Relaxed structures from a DFT study of interstitial C in AlN (P63mc)

They can include metastable forms and reference structures, such as a clean host or a free molecule. Learned potentials proposed many of the starting structures, and made any amorphous part.

A periodic cell (Al32CN32, charge -2), relaxed in r2SCAN:
65
Lattice="7.7677 2.6908 -4.9791 -1.5535 8.0724 -4.9791 7.7677 2.6908 4.9791" pbc="T T T"
N 4.631 9.863 -7.997
N 7.694 9.893 -8.007
Al 3.087 8.965 -7.399
Al 6.18 8.975 -7.401
N 9.267 9.002 -5.659
N 7.712 6.277 -5.63
N 4.642 6.279 -5.521
N 3.1 8.977 -5.502
N 6.187 8.966 -5.506
N 10.894 11.599 -5.506
Al 9.381 7.131 -5.346
Al 7.758 9.853 -4.952
Al 4.717 4.483 -4.944
Al 7.777 4.532 -4.918
Al -0.05 7.219 -4.9
Al 3.11 7.201 -4.901
Al 6.208 7.165 -4.939
Al 10.809 9.789 -4.912
Al 4.637 9.867 -4.907
Al 12.415 12.542 -4.918
N 9.944 6.944 -3.728
N 1.534 4.479 -3.114
N 4.705 4.502 -3.08
N 10.913 4.414 -2.996
N 7.732 4.478 -3.02
N 3.119 7.163 -3.028
N 6.148 7.153 -3.035
N 12.528 7.151 -2.961
N 4.67 9.842 -3.008
N 7.743 9.9 -3.044
N 10.844 9.869 -3.009
N 13.915 9.89 -3.018
Al 3.129 3.558 -2.67
Al 1.519 6.288 -2.575
Al 6.187 3.579 -2.415
Al 9.309 3.615 -2.435
Al 4.624 6.245 -2.424
Al 10.931 6.235 -2.391
C 9.226 7.204 -2.429
Al 3.126 8.925 -2.416
Al 6.234 8.939 -2.443
Al 12.39 8.94 -2.43
Al 7.647 6.236 -2.328
Al 9.279 9.059 -2.319
N 3.215 3.501 -0.842
N 1.542 0.93 -0.529
N 6.177 3.573 -0.516
N 9.292 3.586 -0.545
N 4.608 6.244 -0.522
N 14.031 6.256 -0.525
N 6.201 8.955 -0.54
N 7.638 6.226 -0.421
N 10.999 6.192 -0.434
N 9.291 9.094 -0.408
Al 9.333 7.16 -0.314
Al 10.887 4.415 0.034
Al 3.084 1.867 0.064
Al 4.534 4.449 0.105
Al 7.726 4.452 0.078
Al 6.138 7.165 0.085
N 10.869 4.41 1.897
N 7.782 4.459 1.953
Al 7.736 6.279 2.418
Al 9.323 3.601 2.548
Al 6.265 3.561 2.568

A periodic cell (Al32CN32, charge -2), relaxed in r2SCAN:
65
Lattice="7.7677 2.6908 -4.9791 -1.5535 8.0724 -4.9791 7.7677 2.6908 4.9791" pbc="T T T"
N 4.553 9.829 -8.04
C 7.543 9.77 -8.021
Al 6.097 8.925 -7.403
Al 3.023 8.961 -7.428
N 7.723 6.293 -5.566
N 9.311 8.974 -5.556
N 10.824 11.658 -5.563
N 4.594 6.279 -5.542
N 6.103 8.937 -5.497
N 3.026 8.958 -5.525
Al 7.705 9.862 -5.07
Al 7.726 4.491 -4.975
Al 9.294 7.179 -4.982
Al 10.86 9.869 -4.981
Al 12.393 12.538 -4.972
Al 4.631 4.502 -4.93
Al 2.99 7.17 -4.869
Al 6.153 7.158 -4.947
Al 4.577 9.854 -4.935
N 1.061 7.802 -3.427
N 1.557 4.483 -3.063
N 7.755 4.525 -3.075
N 6.251 7.165 -3.065
N 9.295 7.219 -3.086
N 12.414 7.227 -3.056
N 13.904 9.838 -3.054
N 4.589 9.883 -3.057
N 7.707 9.887 -3.128
N 10.824 9.876 -3.075
N 4.683 4.45 -3.038
N 10.895 4.728 -3.009
N 3.317 7.112 -3.009
Al 6.242 3.541 -2.481
Al -0.038 3.632 -2.484
Al 3.099 3.578 -2.464
Al 9.349 3.64 -2.493
Al 1.597 6.308 -2.486
Al 7.781 6.299 -2.475
Al 2.991 8.93 -2.5
Al 6.155 8.971 -2.526
Al 9.256 8.998 -2.512
Al 12.37 8.987 -2.455
Al 4.759 6.232 -2.427
Al 10.861 6.412 -2.431
N 6.146 8.955 -0.654
N 1.465 0.924 -0.645
N 3.075 3.571 -0.573
N 6.188 3.571 -0.574
N 9.295 3.621 -0.58
N 7.742 6.283 -0.57
N 13.936 6.28 -0.565
N 9.268 8.934 -0.642
N 4.665 6.257 -0.541
N 10.846 6.319 -0.537
Al 4.627 4.468 0.03
Al 7.73 4.489 0.01
Al 10.846 4.504 0.002
Al 6.191 7.204 0.033
Al 9.282 7.195 0.027
Al 7.719 9.877 0.01
Al 3.015 1.741 0.107
N 7.71 4.512 1.899
N 10.824 4.489 1.901
Al 6.164 3.596 2.509
Al 9.26 3.603 2.466

A periodic cell (Al78CN78, charge +2), relaxed in r2SCAN:
157
Lattice="10.8748 2.6908 4.9791 6.2141 5.3816 -9.9581 -1.5535 8.0724 9.9581" pbc="T T T"
Al 8.169 6.049 -7.275
N 4.663 6.285 -5.573
N 10.882 6.275 -5.553
N 7.813 6.253 -5.478
Al 4.668 4.473 -4.95
Al 6.228 7.168 -4.955
Al 12.433 7.176 -4.962
Al 9.362 7.191 -4.91
N 4.661 4.491 -3.065
N 6.216 7.177 -3.074
N 12.426 7.175 -3.057
N 15.533 7.173 -3.082
N 7.755 9.861 -3.067
N 10.837 9.876 -3.075
N 13.89 9.879 -3.082
N 7.763 4.481 -3.032
N 9.334 7.176 -3.032
Al 3.112 3.59 -2.477
Al 6.204 3.584 -2.465
Al 13.965 6.244 -2.484
Al 4.664 6.282 -2.47
Al 7.767 6.282 -2.468
Al 6.207 8.967 -2.468
Al 9.305 8.975 -2.465
Al 12.351 8.971 -2.476
Al 10.879 6.268 -2.449
Al 15.232 8.845 -2.404
N 1.555 0.895 -0.589
N 3.101 3.583 -0.574
N 6.203 3.584 -0.574
N 4.66 6.279 -0.577
N 7.76 6.285 -0.578
N 13.993 6.284 -0.59
N 6.21 8.97 -0.575
N 9.322 8.977 -0.577
N 12.429 8.976 -0.583
N 4.663 11.668 -0.573
N 7.771 11.659 -0.577
N 10.875 11.661 -0.581
N 13.98 11.662 -0.585
N 10.88 6.274 -0.543
Al 3.12 1.792 0.006
Al 4.656 4.487 0.013
Al 7.749 4.493 -0.001
Al 10.878 4.483 0.044
Al 3.112 7.182 0.007
Al 6.209 7.178 0.016
Al 9.309 7.185 -0.001
Al 12.442 7.184 0.002
Al 4.661 9.868 0.015
Al 7.766 9.861 0.009
Al 10.871 9.872 0.016
Al 13.966 9.885 0.031
Al 6.222 12.547 0.007
Al 9.326 12.552 0.013
Al 12.421 12.559 0.011
N 3.191 1.785 1.914
N 1.552 4.488 1.896
N 4.647 4.483 1.912
N 7.741 4.497 1.893
N 3.116 7.182 1.905
N 6.206 7.177 1.911
N 9.304 7.184 1.892
N 12.451 7.194 1.895
N 7.773 9.835 1.905
N 4.659 9.875 1.914
N 10.878 9.864 1.913
N 13.989 9.871 1.914
N 6.263 12.494 1.915
N 9.33 12.552 1.92
N 12.432 12.551 1.911
N 15.536 12.556 1.915
C 0.405 1.564 2.018
N 10.87 4.487 2.007
Al 9.253 3.553 2.429
Al 10.877 6.353 2.429
Al 3.113 3.583 2.512
Al 6.202 3.591 2.494
Al 1.574 6.312 2.493
Al 4.661 6.278 2.5
Al 7.757 6.286 2.491
Al 3.113 8.969 2.501
Al 6.209 8.965 2.502
Al 9.326 8.966 2.497
Al 12.435 8.982 2.502
Al 7.817 11.588 2.507
Al 4.671 11.655 2.514
Al 10.887 11.652 2.506
Al 13.983 11.662 2.509
Al 9.413 14.344 2.507
Al 12.445 14.337 2.5
N 9.263 3.565 4.333
N 10.867 6.341 4.333
N -0.007 3.582 4.386
N 3.096 3.58 4.404
N 6.192 3.584 4.394
Al 10.833 4.509 4.43
N 1.555 6.271 4.39
N 4.655 6.279 4.397
N 7.765 6.28 4.396
N 3.106 8.968 4.397
N 6.212 8.974 4.401
N 9.316 8.985 4.396
N 12.431 8.978 4.402
N 4.665 11.666 4.407
N 7.771 11.661 4.404
N 10.873 11.661 4.404
N 13.984 11.666 4.404
N 12.426 14.345 4.403
Al 1.563 4.488 5.007
Al 4.647 4.492 4.987
Al 7.733 4.489 4.965
Al 3.107 7.177 4.991
Al 6.204 7.18 4.983
Al 9.301 7.2 4.965
Al 12.432 7.187 4.964
Al 1.563 9.869 4.985
Al 4.657 9.863 4.992
Al 7.761 9.868 4.996
Al 10.874 9.871 4.99
Al 6.219 12.516 5.049
Al 9.326 12.553 5.005
Al 12.427 12.55 4.991
Al 13.976 15.241 4.965
N 10.336 4.794 6.533
N 0.006 7.164 6.882
N 3.096 7.179 6.888
N 6.194 7.186 6.882
N 9.265 7.248 6.876
N 1.565 9.874 6.883
N 4.654 9.872 6.888
N 7.744 9.898 6.895
N 10.873 9.868 6.897
N 12.426 12.543 6.893
N 9.32 12.556 6.906
Al 0.05 8.942 7.44
Al 1.557 6.271 7.483
Al 4.646 6.286 7.478
Al 7.729 6.301 7.479
Al 3.114 8.97 7.48
Al 6.201 8.977 7.477
Al 9.286 9.035 7.482
Al 7.766 11.675 7.511
Al 10.871 11.661 7.494
Al 10.83 6.603 7.555
N 3.108 8.963 9.38
N 6.214 8.966 9.373
N 9.324 8.966 9.376
N 7.771 11.664 9.418
N 10.872 11.662 9.404
Al 9.298 7.181 9.99
Al 4.665 9.863 9.962
Al 7.764 9.854 9.962
Al 10.879 9.858 9.964
N 7.777 9.842 11.854
N 4.7 9.872 11.862
Al 9.33 8.966 12.461

A periodic cell (Al78CN78, charge +4), relaxed in r2SCAN:
157
Lattice="10.8748 2.6908 4.9791 6.2141 5.3816 -9.9581 -1.5535 8.0724 9.9581" pbc="T T T"
C 6.21 5.379 -8.199
N 6.21 6.76 -8.134
Al 7.964 6.393 -7.338
N 10.869 6.281 -5.557
N 4.643 6.284 -5.534
N 7.778 6.282 -5.53
Al 12.422 7.188 -4.987
Al 4.656 4.483 -4.93
Al 7.767 4.481 -4.924
Al 6.21 7.173 -4.93
Al 9.348 7.196 -4.923
N 15.888 7.378 -3.154
N 4.662 4.488 -3.064
N 7.768 4.484 -3.056
N 6.212 7.168 -3.064
N 9.316 7.18 -3.051
N 12.424 7.19 -3.079
N 7.756 9.857 -3.069
N 10.849 9.873 -3.074
N 13.915 9.899 -3.1
Al 3.11 3.595 -2.473
Al 6.21 3.587 -2.46
Al 4.655 6.278 -2.462
Al 7.763 6.278 -2.459
Al 10.843 6.277 -2.464
Al 6.212 8.957 -2.472
Al 9.309 8.974 -2.466
Al 12.371 8.988 -2.473
Al 13.763 6.153 -2.412
Al 15.326 9.084 -2.362
N 1.572 0.905 -0.632
N 3.107 3.592 -0.58
N 6.211 3.587 -0.575
N 4.659 6.278 -0.577
N 7.77 6.278 -0.575
N 10.885 6.281 -0.576
N 13.998 6.29 -0.6
N 6.213 8.961 -0.58
N 9.317 8.97 -0.572
N 12.425 8.973 -0.582
N 4.661 11.633 -0.633
N 7.768 11.655 -0.568
N 10.87 11.659 -0.579
N 13.972 11.651 -0.587
Al 6.21 12.556 -0.214
Al 3.128 1.805 -0.025
Al 1.562 4.488 -0.01
Al 4.665 4.489 0.009
Al 7.76 4.487 0.006
Al 10.876 4.488 0.009
Al 3.105 7.164 0.001
Al 6.213 7.164 0.009
Al 9.317 7.174 0.009
Al 12.416 7.194 0.027
Al 4.657 9.836 -0.026
Al 7.761 9.851 -0.005
Al 10.864 9.87 0.013
Al 9.329 12.563 -0.008
Al 12.419 12.559 0.007
Al 13.943 9.883 0.057
N 5.855 12.759 1.827
N 3.162 1.824 1.885
N 1.558 4.464 1.899
N 4.667 4.491 1.905
N 7.758 4.488 1.899
N 10.879 4.492 1.919
N 3.103 7.155 1.9
N 6.217 7.162 1.905
N 9.319 7.172 1.909
N 12.433 7.179 1.913
N 4.655 9.796 1.882
N 7.747 9.863 1.904
N 10.864 9.869 1.914
N 13.973 9.863 1.927
N 15.536 12.53 1.896
N 9.315 12.572 1.904
N 12.429 12.555 1.909
Al 9.303 3.597 2.432
Al 3.142 3.618 2.504
Al 6.214 3.592 2.487
Al 1.563 6.288 2.496
Al 4.666 6.274 2.496
Al 7.765 6.273 2.489
Al 10.875 6.294 2.478
Al 3.096 8.916 2.503
Al 6.22 8.919 2.506
Al 9.331 8.946 2.497
Al 12.421 8.971 2.51
Al 10.9 11.655 2.499
Al 13.978 11.653 2.502
Al 12.423 14.342 2.475
Al 9.364 14.366 2.504
Al 4.658 11.425 2.621
Al 7.976 11.538 2.573
N 9.3 3.597 4.346
N -0.004 3.56 4.378
N 3.103 3.581 4.394
N 6.203 3.587 4.391
N 1.549 6.264 4.392
N 4.655 6.278 4.394
N 7.76 6.284 4.392
N 10.869 6.281 4.41
N 3.11 8.964 4.392
N 6.205 8.972 4.396
N 9.307 8.975 4.396
N 12.417 8.966 4.404
N 4.658 11.643 4.428
N 7.747 11.671 4.388
N 10.861 11.662 4.399
N 13.972 11.654 4.398
N 12.424 14.348 4.411
Al 10.872 4.479 4.76
Al 13.986 15.248 4.761
Al 7.742 4.497 4.946
Al 1.568 4.482 5.003
Al 4.654 4.493 4.985
Al 3.106 7.164 4.989
Al 6.202 7.172 4.985
Al 9.302 7.179 4.968
Al 1.567 9.85 4.995
Al 4.656 9.825 5.037
Al 7.752 9.848 5.006
Al 10.867 9.862 4.984
Al 12.426 12.542 4.971
Al 9.329 12.57 5.008
N 0.007 7.17 6.893
N 3.1 7.178 6.887
N 6.194 7.191 6.883
N 9.3 7.166 6.879
N 10.869 9.848 6.888
N 1.569 9.882 6.875
N 4.657 9.869 6.907
N 7.757 9.875 6.892
N 12.434 12.544 6.881
N 9.321 12.558 6.897
Al 0.022 8.98 7.415
Al 1.566 6.267 7.458
Al 4.649 6.285 7.477
Al 7.719 6.311 7.481
Al 10.866 6.519 7.545
Al 3.108 8.968 7.482
Al 6.203 8.975 7.493
Al 9.298 8.992 7.484
Al 10.854 11.627 7.484
Al 7.763 11.661 7.503
N 3.11 8.967 9.378
N 6.215 8.967 9.385
N 9.322 8.957 9.381
N 7.771 11.658 9.396
N 10.882 11.661 9.382
Al 9.297 7.165 9.973
Al 4.665 9.87 9.963
Al 7.762 9.862 9.966
Al 10.879 9.858 9.962
N 4.674 9.868 11.867
N 7.77 9.858 11.878
Al 9.326 8.94 12.393

A periodic cell (Al78CN78, atomic moments summing to 1.2 μB), relaxed in r2SCAN:
157
Lattice="10.8748 2.6908 4.9791 6.2141 5.3816 -9.9581 -1.5535 8.0724 9.9581" pbc="T T T"
C 6.411 6.995 -7.477
Al 8.04 6.115 -7.283
N 10.902 6.277 -5.556
N 4.592 6.262 -5.518
N 7.883 6.212 -5.416
Al 6.236 7.159 -5.103
Al 4.654 4.476 -4.955
Al 12.443 7.182 -4.972
Al 9.374 7.184 -4.913
N 4.656 4.479 -3.064
N 6.21 7.18 -3.135
N 12.427 7.179 -3.07
N 15.53 7.182 -3.094
N 7.76 9.874 -3.072
N 10.851 9.878 -3.083
N 13.916 9.87 -3.07
N 7.76 4.466 -3.031
N 9.343 7.191 -3.032
Al 3.101 3.589 -2.483
Al 6.201 3.579 -2.472
Al 4.665 6.289 -2.513
Al 7.756 6.288 -2.522
Al 10.882 6.278 -2.466
Al 13.981 6.276 -2.492
Al 6.204 8.961 -2.511
Al 9.311 8.985 -2.478
Al 12.384 8.976 -2.48
Al 15.408 8.926 -2.432
N 1.534 0.91 -0.595
N 3.094 3.584 -0.582
N 6.195 3.587 -0.581
N 4.658 6.282 -0.603
N 7.751 6.29 -0.614
N 10.876 6.281 -0.571
N 13.985 6.274 -0.596
N 6.204 8.97 -0.602
N 9.31 8.984 -0.588
N 12.405 8.979 -0.585
N 4.664 11.673 -0.583
N 7.762 11.668 -0.585
N 10.867 11.666 -0.587
N 13.971 11.669 -0.589
Al 3.095 1.792 0.014
Al 4.645 4.491 0.002
Al 7.746 4.501 -0.022
Al 10.876 4.486 0.005
Al 3.11 7.181 -0.005
Al 6.205 7.18 -0.004
Al 9.302 7.184 -0.028
Al 12.438 7.185 -0.012
Al 4.661 9.876 0.002
Al 7.753 9.867 -0.005
Al 10.859 9.873 0.006
Al 13.949 9.883 0.025
Al 6.213 12.571 0.014
Al 9.316 12.558 0.008
N 3.172 1.775 1.913
N 1.541 4.491 1.886
N 4.64 4.482 1.904
N 7.74 4.5 1.871
N 10.867 4.49 1.914
N 3.105 7.183 1.896
N 6.202 7.179 1.899
N 9.298 7.183 1.864
N 12.445 7.193 1.876
N 7.772 9.842 1.894
N 4.659 9.883 1.905
N 10.871 9.866 1.904
N 13.97 9.881 1.916
N 6.271 12.501 1.91
N 9.334 12.55 1.913
N 12.425 12.56 1.902
N 15.524 12.569 1.911
Al 9.278 3.576 2.422
Al 10.87 6.325 2.411
Al 3.088 3.573 2.498
Al 6.203 3.595 2.487
Al 1.555 6.291 2.485
Al 4.652 6.278 2.486
Al 7.759 6.283 2.481
Al 3.109 8.976 2.487
Al 6.207 8.971 2.489
Al 9.321 8.959 2.486
Al 12.427 8.976 2.495
Al 7.805 11.607 2.502
Al 4.672 11.683 2.5
Al 10.884 11.655 2.499
Al 13.978 11.67 2.5
Al 9.381 14.346 2.503
Al 12.438 14.35 2.492
N 9.261 3.564 4.295
N 10.866 6.361 4.278
N -0.021 3.642 4.409
N 3.097 3.581 4.399
N 6.201 3.591 4.388
N 1.556 6.283 4.386
N 4.655 6.282 4.386
N 7.767 6.28 4.388
N 3.106 8.973 4.387
N 6.21 8.972 4.391
N 9.318 8.979 4.384
N 12.428 8.98 4.392
N 7.784 11.642 4.401
N 4.665 11.67 4.402
N 10.878 11.662 4.396
N 13.983 11.669 4.396
N 12.433 14.349 4.39
Al 10.809 4.537 4.67
Al 1.551 4.493 4.992
Al 4.65 4.491 4.977
Al 7.758 4.485 4.98
Al 3.105 7.181 4.979
Al 6.21 7.177 4.978
Al 9.317 7.19 4.976
Al 12.414 7.182 4.959
Al 1.553 9.867 4.976
Al 4.656 9.869 4.98
Al 7.768 9.857 4.988
Al 10.871 9.87 4.98
Al 6.235 12.509 5.047
Al 9.327 12.555 4.993
Al 12.43 12.56 4.983
Al 13.98 15.26 4.961
N 10.407 4.837 6.442
N 0.001 7.179 6.876
N 3.097 7.181 6.879
N 6.196 7.184 6.876
N 9.271 7.259 6.883
N 1.553 9.871 6.875
N 4.65 9.865 6.879
N 7.748 9.892 6.886
N 10.871 9.878 6.882
N 9.319 12.561 6.893
N 12.428 12.561 6.88
Al 1.549 6.282 7.475
Al 4.649 6.286 7.47
Al 7.75 6.295 7.467
Al 10.831 6.418 7.495
Al 0.009 8.968 7.452
Al 3.101 8.971 7.474
Al 6.204 8.975 7.468
Al 9.299 9.019 7.479
Al 7.765 11.669 7.494
Al 10.877 11.668 7.474
N 3.096 8.969 9.374
N 6.203 8.973 9.365
N 9.314 8.987 9.374
N 7.762 11.669 9.391
N 10.873 11.662 9.374
Al 6.205 7.182 9.959
Al 9.298 7.195 9.976
Al 4.652 9.869 9.959
Al 7.757 9.867 9.952
Al 10.874 9.867 9.957
N 7.769 9.853 11.84
N 4.685 9.873 11.856
Al 9.324 8.978 12.453

A periodic cell (Al78CN78, charge -2), relaxed in r2SCAN:
157
Lattice="10.8748 2.6908 4.9791 6.2141 5.3816 -9.9581 -1.5535 8.0724 9.9581" pbc="T T T"
Al 7.838 6.279 -7.426
N 4.667 6.28 -5.665
N 10.881 6.266 -5.57
N 7.806 6.257 -5.538
Al 4.663 4.505 -5.072
Al 6.203 7.165 -5.067
Al 9.339 7.18 -4.982
Al 12.443 7.174 -4.981
N 4.662 4.488 -3.138
N 7.776 4.475 -3.09
N 6.214 7.179 -3.133
N 9.33 7.182 -3.088
N 12.419 7.163 -3.074
N 7.762 9.878 -3.073
N 10.828 9.873 -3.065
N 15.515 7.032 -3
N 13.849 9.906 -3.001
Al 15.551 8.973 -2.844
Al 3.123 3.591 -2.518
Al 6.203 3.583 -2.544
Al 13.961 6.236 -2.479
Al 4.665 6.279 -2.546
Al 7.763 6.288 -2.547
Al 10.875 6.271 -2.503
Al 6.208 8.965 -2.517
Al 9.303 8.97 -2.483
Al 12.384 8.962 -2.474
N 6.211 3.578 -0.653
N 7.768 6.303 -0.655
N 1.676 0.928 -0.605
N 3.15 3.606 -0.607
N 4.679 6.279 -0.631
N 10.87 6.272 -0.604
N 13.962 6.258 -0.583
N 6.214 8.971 -0.613
N 9.311 8.969 -0.587
N 12.402 8.953 -0.575
N 4.657 11.662 -0.619
N 7.757 11.673 -0.581
N 10.875 11.657 -0.589
N 13.978 11.68 -0.588
Al 7.749 4.503 -0.106
Al 14.002 9.851 -0.084
Al 3.19 1.813 -0.002
Al 1.612 4.531 -0.011
Al 4.696 4.494 -0.008
Al 10.883 4.482 -0.026
Al 3.138 7.18 -0.018
Al 6.221 7.179 -0.029
Al 9.319 7.169 -0.019
Al 12.426 7.166 -0.004
Al 4.662 9.879 -0.024
Al 7.758 9.873 -0.009
Al 10.869 9.863 0.001
Al 6.177 12.602 0
Al 9.323 12.561 -0.004
N 7.718 4.528 1.739
N 3.171 1.8 1.899
N 1.592 4.515 1.891
N 4.687 4.484 1.891
N 10.874 4.476 1.874
N 3.127 7.176 1.884
N 6.223 7.176 1.87
N 9.33 7.162 1.88
N 12.433 7.167 1.888
N 4.681 9.848 1.879
N 7.779 9.862 1.891
N 10.871 9.865 1.897
N 13.984 9.865 1.853
N 6.221 12.562 1.904
N 9.329 12.56 1.896
N 12.425 12.561 1.899
N 15.537 12.556 1.89
N 0.171 1.88 2.042
Al 9.261 3.544 2.241
Al 3.133 3.595 2.488
Al 6.268 3.6 2.529
Al 1.574 6.291 2.482
Al 4.677 6.273 2.476
Al 7.771 6.254 2.456
Al 10.884 6.266 2.491
Al 9.327 8.949 2.485
Al 3.122 8.968 2.476
Al 6.225 8.958 2.471
Al 12.439 8.968 2.455
Al 4.665 11.64 2.494
Al 7.773 11.658 2.478
Al 10.881 11.66 2.488
Al 13.982 11.655 2.463
Al 9.371 14.359 2.493
Al 12.475 14.373 2.533
N 8.731 3.244 3.895
N 7.761 6.257 4.348
N -0.004 3.62 4.414
N 3.077 3.592 4.387
N 6.114 3.592 4.424
N 1.56 6.287 4.384
N 4.649 6.283 4.379
N 10.965 6.348 4.37
N 9.324 8.926 4.384
N 3.111 8.967 4.376
N 6.221 8.953 4.37
N 12.464 8.995 4.359
N 4.687 11.643 4.391
N 7.781 11.642 4.38
N 10.867 11.62 4.382
N 13.994 11.649 4.37
N 12.397 14.256 4.427
Al 1.544 4.494 4.988
Al 4.619 4.492 4.996
Al 7.765 4.451 5.006
Al 9.339 7.095 4.966
Al 3.109 7.181 4.977
Al 6.225 7.152 4.956
Al 7.779 9.842 4.954
Al 10.88 9.832 4.954
Al 1.556 9.86 4.972
Al 4.67 9.856 4.956
Al 6.229 12.54 4.972
Al 9.333 12.546 4.962
Al 12.422 12.506 4.986
Al 13.964 15.257 5.008
C 9.549 3.716 5.112
Al 11.113 4.61 5.104
N 4.66 9.859 6.846
N 9.327 7.15 6.867
N 0.002 7.182 6.869
N 3.104 7.178 6.878
N 6.203 7.182 6.854
N 10.884 9.848 6.854
N 1.565 9.862 6.866
N 7.775 9.854 6.855
N 9.325 12.546 6.863
N 12.419 12.505 6.884
Al 9.334 8.945 7.427
Al 6.208 8.963 7.433
Al 7.775 11.649 7.441
Al 1.546 6.288 7.479
Al 4.662 6.279 7.468
Al 7.749 6.276 7.473
Al 10.91 6.321 7.507
Al 0.004 8.978 7.473
Al 3.116 8.97 7.463
Al 10.871 11.634 7.457
N 6.213 8.957 9.318
N 9.349 8.958 9.314
N 7.775 11.654 9.335
N 3.16 8.97 9.361
N 10.876 11.65 9.355
Al 7.78 9.829 9.864
Al 10.874 9.863 9.949
Al 6.214 7.18 9.962
Al 9.314 7.183 9.956
Al 4.701 9.877 9.954
N 7.79 9.786 11.707
N 4.707 9.878 11.86
Al 9.312 8.975 12.427

A periodic cell (Al78CN78, charge -1, atomic moments summing to 0.6 μB), relaxed in r2SCAN:
157
Lattice="10.8748 2.6908 4.9791 6.2141 5.3816 -9.9581 -1.5535 8.0724 9.9581" pbc="T T T"
Al 7.832 6.275 -7.41
N 4.657 6.283 -5.669
N 10.869 6.262 -5.565
N 7.796 6.256 -5.528
Al 4.657 4.508 -5.043
Al 6.199 7.166 -5.046
Al 9.328 7.179 -4.969
Al 12.418 7.168 -4.976
N 4.653 4.494 -3.122
N 7.766 4.476 -3.079
N 6.201 7.174 -3.12
N 9.321 7.178 -3.076
N 12.414 7.166 -3.072
N 7.754 9.872 -3.066
N 10.824 9.869 -3.059
N 15.52 7.085 -3.038
N 13.841 9.908 -2.992
Al 15.535 9.008 -2.761
Al 3.117 3.59 -2.502
Al 6.195 3.587 -2.527
Al 4.657 6.279 -2.518
Al 7.753 6.287 -2.529
Al 10.867 6.271 -2.493
Al 13.961 6.256 -2.477
Al 6.203 8.959 -2.506
Al 9.296 8.967 -2.475
Al 12.369 8.96 -2.455
N 1.679 0.909 -0.599
N 3.132 3.597 -0.594
N 6.201 3.578 -0.635
N 4.667 6.279 -0.609
N 7.762 6.296 -0.635
N 10.862 6.272 -0.596
N 13.964 6.269 -0.583
N 6.209 8.967 -0.602
N 9.308 8.964 -0.579
N 12.398 8.95 -0.562
N 4.654 11.666 -0.61
N 7.76 11.661 -0.579
N 10.869 11.653 -0.586
N 13.976 11.678 -0.576
Al 7.738 4.501 -0.081
Al 13.99 9.854 -0.062
Al 3.193 1.804 0.005
Al 1.596 4.527 0.001
Al 4.679 4.491 0
Al 10.884 4.482 -0.023
Al 3.123 7.183 -0.01
Al 6.215 7.176 -0.012
Al 9.31 7.167 -0.002
Al 12.416 7.162 0.007
Al 4.661 9.87 -0.015
Al 7.757 9.864 0
Al 10.861 9.862 0.011
Al 6.199 12.582 0.003
Al 9.321 12.557 0.001
Al 12.42 12.556 0.005
N 7.718 4.511 1.778
N 3.156 1.797 1.906
N 1.579 4.515 1.901
N 4.668 4.485 1.899
N 10.876 4.47 1.88
N 3.119 7.182 1.892
N 6.218 7.173 1.89
N 9.325 7.156 1.9
N 12.428 7.165 1.902
N 4.673 9.861 1.888
N 7.771 9.86 1.9
N 10.865 9.858 1.906
N 13.981 9.859 1.863
N 12.417 12.549 1.902
N 6.22 12.565 1.905
N 9.322 12.558 1.901
N 15.529 12.551 1.901
N 0.154 1.874 2.047
Al 9.272 3.541 2.223
Al 3.116 3.592 2.495
Al 6.235 3.595 2.517
Al 1.568 6.293 2.49
Al 4.666 6.275 2.486
Al 7.766 6.252 2.475
Al 10.88 6.258 2.5
Al 9.319 8.948 2.492
Al 3.115 8.974 2.479
Al 6.217 8.96 2.48
Al 12.433 8.968 2.469
Al 13.975 11.648 2.471
Al 4.667 11.654 2.495
Al 7.769 11.654 2.486
Al 10.869 11.652 2.491
Al 12.447 14.349 2.501
Al 9.354 14.353 2.497
N 8.797 3.328 3.941
N -0.006 3.616 4.423
N 3.074 3.588 4.393
N 6.11 3.583 4.42
N 7.759 6.245 4.376
N 1.558 6.285 4.391
N 4.649 6.279 4.387
N 10.941 6.321 4.392
N 9.32 8.932 4.392
N 3.108 8.968 4.378
N 6.214 8.957 4.379
N 12.449 8.99 4.371
N 7.773 11.64 4.386
N 10.861 11.631 4.387
N 4.671 11.653 4.39
N 13.984 11.658 4.377
N 12.394 14.283 4.404
Al 1.543 4.493 4.997
Al 4.609 4.489 5.003
Al 7.688 4.455 5.047
Al 9.329 7.117 4.981
Al 3.107 7.182 4.984
Al 6.216 7.16 4.971
Al 7.772 9.844 4.968
Al 10.873 9.842 4.966
Al 1.557 9.863 4.976
Al 4.661 9.861 4.965
Al 6.223 12.539 4.982
Al 9.32 12.543 4.975
Al 12.413 12.517 4.985
Al 13.951 15.183 5.009
C 9.54 3.735 5.083
Al 11.162 4.599 5.129
N -0.001 7.177 6.878
N 3.1 7.177 6.883
N 6.198 7.185 6.868
N 9.321 7.153 6.88
N 1.561 9.867 6.871
N 4.654 9.867 6.856
N 7.769 9.856 6.87
N 10.879 9.855 6.865
N 9.317 12.546 6.876
N 12.418 12.53 6.883
Al 6.201 8.968 7.442
Al 9.329 8.951 7.441
Al 1.547 6.282 7.48
Al 4.656 6.277 7.472
Al 7.742 6.289 7.487
Al 10.903 6.324 7.519
Al 0.008 8.972 7.473
Al 3.112 8.969 7.463
Al 10.87 11.644 7.462
Al 7.765 11.651 7.455
N 6.21 8.956 9.331
N 9.344 8.961 9.331
N 3.157 8.965 9.362
N 7.766 11.653 9.358
N 10.878 11.653 9.359
Al 7.776 9.826 9.88
Al 9.313 7.183 9.965
Al 4.691 9.873 9.957
Al 10.876 9.865 9.956
N 7.774 9.787 11.739
N 4.689 9.873 11.861
Al 9.313 8.968 12.428
